Relaxed structures: Ga5N3P2

In Ga5N3P2, every P atom was replaced by As or Sb. Each began in the structure of Ga5N3P2, and the atoms and the lattice relaxed within its symmetry.

Ga5N3Sb2 (R3m), unstable to distortion according to a learned potential, relaxed in PBEsol (VASP):
{"group": "R3m", "cell": {"a": 3.165, "c": 56.722}, "sites": [["Ga", "3a", 0, 0, 0.0055], ["Ga", "3a", 0, 0, 0.1959], ["Ga", "3a", 0, 0, 0.3848], ["Ga", "3a", 0, 0, 0.6258], ["Ga", "3a", 0, 0, 0.7646], ["N", "3a", 0, 0, 0.3503], ["N", "3a", 0, 0, 0.7293], ["N", "3a", 0, 0, 0.9711], ["Sb", "3a", 0, 0, 0.1448], ["Sb", "3a", 0, 0, 0.5779]]}

Ga5N3As2 (R3m), held on the lattice of Ga5N3P2, relaxed in r2SCAN (VASP):
{"group": "R3m", "cell": {"a": 3.449, "c": 42.746}, "sites": [["As", "3a", 0, 0, 0.1446], ["As", "3a", 0, 0, 0.5581], ["Ga", "3a", 0, 0, 0.0044], ["Ga", "3a", 0, 0, 0.1991], ["Ga", "3a", 0, 0, 0.3949], ["Ga", "3a", 0, 0, 0.6139], ["Ga", "3a", 0, 0, 0.7853], ["N", "3a", 0, 0, 0.3499], ["N", "3a", 0, 0, 0.7405], ["N", "3a", 0, 0, 0.9592]]}

Ga5N3As2 (R3m), held on the lattice of Ga5N3P2, relaxed in PBEsol (VASP):
{"group": "R3m", "cell": {"a": 3.434, "c": 42.78}, "sites": [["As", "3a", 0, 0, 0.1446], ["As", "3a", 0, 0, 0.5586], ["Ga", "3a", 0, 0, 0.0045], ["Ga", "3a", 0, 0, 0.199], ["Ga", "3a", 0, 0, 0.3947], ["Ga", "3a", 0, 0, 0.6144], ["Ga", "3a", 0, 0, 0.7847], ["N", "3a", 0, 0, 0.3499], ["N", "3a", 0, 0, 0.7402], ["N", "3a", 0, 0, 0.9594]]}
